Crystal record: TaNbW4Mo2 (P-4m2)

The starting structure is a calculated one from the Open Quantum Materials Database.

How was it computed?
VASP relaxed the cell in r2SCAN, with PBE PAW potentials (Nb_sv, Mo_sv, Ta_pv, W_sv), a 450 eV cutoff, Gaussian smearing of 0.1 eV. A copy was also relaxed with PBEsol (Quantum ESPRESSO) and the machine-learned potential PET-OMat-S.

Computing times, on virtual CPUs of a shared AMD EPYC server
Method | k-points | One run
r2SCAN (VASP) | 9×9×6 | not given
r2SCAN (GPAW) | 9×9×6 | 7.3 min on 8 CPUs
PBEsol (Quantum ESPRESSO) | 9×9×6 | not given
SCAN (VASP) | 9×9×6 | not given
OFR2 (VASP) | 9×9×6 | not given
PET-OMat-S | n/a | under 1 s on 1 CPU
One run is the wall time to compute the 8-atom cell from scratch, at fixed geometry with those k-points, plus any analysis of its bands, orbitals and charges, which differs between methods.

The density of states is a broadened average over interpolated bands, and can be 20% or more from the value at the Fermi level itself.

Where are the atoms?
The crystal is tetragonal (P-4m2). Its primitive cell in POSCAR format:
TaNbW4Mo2
1.0
4.5161 0 0
0 4.5161 0
0 0 6.3891
Nb Mo Ta W
1 2 1 4
Direct
0.5 0.5 0.5
0 0.5 0.7496
0.5 0 0.2504
0 0 0
0.5 0.5 0
0 0 0.5
0 0.5 0.2504
0.5 0 0.7496

What does the calculation predict?
Formation energy (eV/atom): r2SCAN gives −0.102, PBEsol gives −0.103, PET-OMat-S gives −0.091
Volume per atom (Å³): r2SCAN gives 16.29, PBEsol gives 15.94, PET-OMat-S gives 16.49
Bulk modulus (GPa): PET-OMat-S gives 258
Density of states at E_F (states/eV per atom): r2SCAN gives 0.39, PBEsol gives 0.41

It has no band gap in r2SCAN, and the states at the Fermi level are mainly W d and Mo d.

What is known of its stability?
At 0 K, PET-OMat-S finds no imaginary vibration in a supercell of 64 atoms.